Computed properties of Ce2ZrSe6 (P-3m1)

This crystal was derived from Ce2ZrO6 (I4/mmm) by relaxing it anew from a structure of space group P-3m1, then replacing O by Se.

Method
Our DFT code relaxed the cell in PBEsol, with our DFT code's soft PAW datasets, plane waves to 420 eV, Gaussian smearing of 0.02 eV. A copy was also relaxed with the machine-learned potential SevenNet-0 and LDA (VASP).

Computing times, on virtual CPUs of a shared Intel Xeon (Granite Rapids) server
Method | k-points | One run
PBEsol (our DFT code) | 6×6×2 | 42 s on 1 CPU
LDA (VASP) | 6×6×2 | not given
SevenNet-0 | n/a | under 1 s on 1 CPU
One run is the wall time to compute the 9-atom cell from scratch, at fixed geometry with those k-points, plus any analysis of its bands, orbitals and charges, which differs between methods.

Structure
The crystal is trigonal (P-3m1). Its primitive cell in POSCAR format:
Ce2ZrSe6
1.0
4.871 0 0
-2.4355 4.2184 0
0 0 10.8778
Se Zr Ce
6 1 2
Direct
0.6667 0.3333 0.0487
0 0 0.7564
0.3333 0.6667 0.4085
0.3333 0.6667 0.9513
0.6667 0.3333 0.5915
0 0 0.2436
0 0 0
0.3333 0.6667 0.6761
0.6667 0.3333 0.3239

Ce has 8 Se at 2.91 to 2.99 Å; Zr has 8 Se at 2.65 to 2.86 Å.

Properties
Property | Method and value
Formation energy (eV/atom) | PBEsol gives −1.411, SevenNet-0 gives −1.471, LDA gives −1.407
Volume per atom (Å³) | PBEsol gives 24.83, SevenNet-0 gives 26.39, LDA gives 24.32
Bulk modulus (GPa) | PBEsol gives 72, SevenNet-0 gives 57
Highest TO phonon at Γ (cm⁻¹) | PBEsol gives 205, SevenNet-0 gives 158, LDA gives 212

It has no band gap in PBEsol. SCAN in the program GPAW has no result, as it didn't converge within the allowed steps.

Stability
At 0 K, PBEsol finds no imaginary vibration at the zone centre.